Relaxed structures: Ta2TiVC4

Biaxial strain was applied to Ta2TiVC4 in the (001) plane. Positive strain is tensile. Indices refer to the conventional cell of the ordered crystal (P2/m). The atoms and the rest of the lattice relaxed, so that the only stress is the imposed one.

Ta2TiVC4 (P2/m), +1% biaxial strain in the (001) plane, relaxed in PBEsol (Quantum ESPRESSO):
{"group": "P2/m", "cell": {"a": 5.296, "b": 3.103, "c": 5.332, "beta": 109.88}, "sites": [["C", "2m", 0.244, 0, 0.7403], ["C", "2n", 0.25, 0.5, 0.2573], ["Ta", "1a", 0, 0, 0], ["Ta", "1e", 0.5, 0.5, 0], ["Ti", "1g", 0.5, 0, 0.5], ["V", "1f", 0, 0.5, 0.5]]}

Ta2TiVC4 (P2/m), +2% biaxial strain in the (001) plane, relaxed in PBEsol (Quantum ESPRESSO):
{"group": "P2/m", "cell": {"a": 5.274, "b": 3.133, "c": 5.385, "beta": 110.17}, "sites": [["C", "2m", 0.2441, 0, 0.7409], ["C", "2n", 0.2498, 0.5, 0.2568], ["Ta", "1a", 0, 0, 0], ["Ta", "1e", 0.5, 0.5, 0], ["Ti", "1g", 0.5, 0, 0.5], ["V", "1f", 0, 0.5, 0.5]]}

Ta2TiVC4 (P2/m), +3% biaxial strain in the (001) plane, relaxed in PBEsol (Quantum ESPRESSO):
{"group": "P2/m", "cell": {"a": 5.252, "b": 3.164, "c": 5.438, "beta": 110.47}, "sites": [["C", "2m", 0.2443, 0, 0.7414], ["C", "2n", 0.2496, 0.5, 0.2562], ["Ta", "1a", 0, 0, 0], ["Ta", "1e", 0.5, 0.5, 0], ["Ti", "1g", 0.5, 0, 0.5], ["V", "1f", 0, 0.5, 0.5]]}

Ta2TiVC4 (P2/m), +3% biaxial strain in the (001) plane, other dimensions held, relaxed in PBEsol (Quantum ESPRESSO):
{"group": "P2/m", "cell": {"a": 5.338, "b": 3.164, "c": 5.438, "beta": 110.13}, "sites": [["C", "2m", 0.2447, 0, 0.7423], ["C", "2n", 0.2495, 0.5, 0.2554], ["Ta", "1a", 0, 0, 0], ["Ta", "1e", 0.5, 0.5, 0], ["Ti", "1g", 0.5, 0, 0.5], ["V", "1f", 0, 0.5, 0.5]]}
